Relaxed structures: Li2H6PtO6

Biaxial strain was applied to Li2H6PtO6 in the (0001) plane. Positive strain is tensile. The atoms and the rest of the lattice relaxed, so that the only stress is the imposed one.

Li2H6PtO6 (P-3), relaxed in rVV10 (our DFT code):
{"group": "P-3", "cell": {"a": 5.408, "c": 4.49}, "sites": [["H", "6g", 0.1346, 0.7704, 0.5859], ["Li", "2d", "1/3", "2/3", 0.0489], ["O", "6g", 0.0049, 0.6806, 0.7566], ["Pt", "1a", 0, 0, 0]]}

Li2H6PtO6 (P-3), relaxed in r2SCAN+D3(BJ) (our DFT code):
{"group": "P-3", "cell": {"a": 5.31, "c": 4.449}, "sites": [["H", "6g", 0.1375, 0.7739, 0.5879], ["Li", "2d", "1/3", "2/3", 0.0445], ["O", "6g", 0.0069, 0.683, 0.7577], ["Pt", "1a", 0, 0, 0]]}

Li2H6PtO6 (P-3), relaxed in BEEF-vdW (VASP):
{"group": "P-3", "cell": {"a": 5.465, "c": 4.722}, "sites": [["H", "6g", 0.1278, 0.7719, 0.6083], ["Li", "2d", "1/3", "2/3", 0.0601], ["O", "6g", 0.0023, 0.6844, 0.7686], ["Pt", "1a", 0, 0, 0]]}

Li2H6PtO6 (P-3), -0.75% biaxial strain in the (0001) plane, relaxed in HSE06+D3 (VASP):
{"group": "P-3", "cell": {"a": 5.271, "c": 4.482}, "sites": [["H", "6g", 0.1388, 0.775, 0.5911], ["Li", "2d", "1/3", "2/3", 0.0489], ["O", "6g", 0.0059, 0.6843, 0.7582], ["Pt", "1a", 0, 0, 0]]}

Li2H6PtO6 (P-3), -0.75% biaxial strain in the (0001) plane, relaxed in rVV10 (our DFT code):
{"group": "P-3", "cell": {"a": 5.367, "c": 4.51}, "sites": [["H", "6g", 0.1371, 0.7714, 0.5868], ["Li", "2d", "1/3", "2/3", 0.0483], ["O", "6g", 0.006, 0.68, 0.7561], ["Pt", "1a", 0, 0, 0]]}

Li2H6PtO6 (P-3), -0.75% biaxial strain in the (0001) plane, relaxed in r2SCAN+D3(BJ) (our DFT code):
{"group": "P-3", "cell": {"a": 5.272, "c": 4.467}, "sites": [["H", "6g", 0.1395, 0.7745, 0.5888], ["Li", "2d", "1/3", "2/3", 0.0443], ["O", "6g", 0.0074, 0.6821, 0.7572], ["Pt", "1a", 0, 0, 0]]}

Li2H6PtO6 (P-3), -1.5% biaxial strain in the (0001) plane, relaxed in HSE06+D3 (VASP):
{"group": "P-3", "cell": {"a": 5.231, "c": 4.501}, "sites": [["H", "6g", 0.1412, 0.7759, 0.5921], ["Li", "2d", "1/3", "2/3", 0.0486], ["O", "6g", 0.0066, 0.6834, 0.7577], ["Pt", "1a", 0, 0, 0]]}

Li2H6PtO6 (P-3), -1.5% biaxial strain in the (0001) plane, relaxed in rVV10 (our DFT code):
{"group": "P-3", "cell": {"a": 5.327, "c": 4.531}, "sites": [["H", "6g", 0.1392, 0.7722, 0.5878], ["Li", "2d", "1/3", "2/3", 0.0481], ["O", "6g", 0.0064, 0.6791, 0.7555], ["Pt", "1a", 0, 0, 0]]}

Li2H6PtO6 (P-3), -1.5% biaxial strain in the (0001) plane, relaxed in r2SCAN+D3(BJ) (our DFT code):
{"group": "P-3", "cell": {"a": 5.232, "c": 4.488}, "sites": [["H", "6g", 0.1419, 0.7755, 0.5898], ["Li", "2d", "1/3", "2/3", 0.0442], ["O", "6g", 0.0081, 0.6813, 0.7566], ["Pt", "1a", 0, 0, 0]]}

Li2H6PtO6 (P-3), -2.25% biaxial strain in the (0001) plane, relaxed in HSE06+D3 (VASP):
{"group": "P-3", "cell": {"a": 5.191, "c": 4.52}, "sites": [["H", "6g", 0.1435, 0.7768, 0.593], ["Li", "2d", "1/3", "2/3", 0.0484], ["O", "6g", 0.0071, 0.6826, 0.7571], ["Pt", "1a", 0, 0, 0]]}

Li2H6PtO6 (P-3), -2.25% biaxial strain in the (0001) plane, relaxed in rVV10 (our DFT code):
{"group": "P-3", "cell": {"a": 5.286, "c": 4.553}, "sites": [["H", "6g", 0.1413, 0.773, 0.5888], ["Li", "2d", "1/3", "2/3", 0.0478], ["O", "6g", 0.007, 0.6783, 0.7551], ["Pt", "1a", 0, 0, 0]]}

Li2H6PtO6 (P-3), -2.25% biaxial strain in the (0001) plane, relaxed in r2SCAN+D3(BJ) (our DFT code):
{"group": "P-3", "cell": {"a": 5.192, "c": 4.508}, "sites": [["H", "6g", 0.1441, 0.7763, 0.5909], ["Li", "2d", "1/3", "2/3", 0.0441], ["O", "6g", 0.0084, 0.6804, 0.7561], ["Pt", "1a", 0, 0, 0]]}

Li2H6PtO6 (P-3), -2.25% biaxial strain in the (0001) plane, relaxed in BEEF-vdW (VASP):
{"group": "P-3", "cell": {"a": 5.343, "c": 4.78}, "sites": [["H", "6g", 0.1359, 0.7754, 0.611], ["Li", "2d", "1/3", "2/3", 0.0548], ["O", "6g", 0.0061, 0.6825, 0.7676], ["Pt", "1a", 0, 0, 0]]}

Li2H6PtO6 (P-3), -2.25% biaxial strain in the (0001) plane, other dimensions held, relaxed in HSE06+D3 (VASP):
{"group": "P-3", "cell": {"a": 5.191, "c": 4.465}, "sites": [["H", "6g", 0.1429, 0.7754, 0.5887], ["Li", "2d", "1/3", "2/3", 0.0464], ["O", "6g", 0.007, 0.6818, 0.7555], ["Pt", "1a", 0, 0, 0]]}

Li2H6PtO6 (P-3), -2.25% biaxial strain in the (0001) plane, other dimensions held, relaxed in rVV10 (our DFT code):
{"group": "P-3", "cell": {"a": 5.286, "c": 4.489}, "sites": [["H", "6g", 0.141, 0.7716, 0.5843], ["Li", "2d", "1/3", "2/3", 0.0457], ["O", "6g", 0.0069, 0.6774, 0.7535], ["Pt", "1a", 0, 0, 0]]}

Li2H6PtO6 (P-3), -2.25% biaxial strain in the (0001) plane, other dimensions held, relaxed in r2SCAN+D3(BJ) (our DFT code):
{"group": "P-3", "cell": {"a": 5.192, "c": 4.447}, "sites": [["H", "6g", 0.1434, 0.7746, 0.5861], ["Li", "2d", "1/3", "2/3", 0.0422], ["O", "6g", 0.0082, 0.6794, 0.7544], ["Pt", "1a", 0, 0, 0]]}
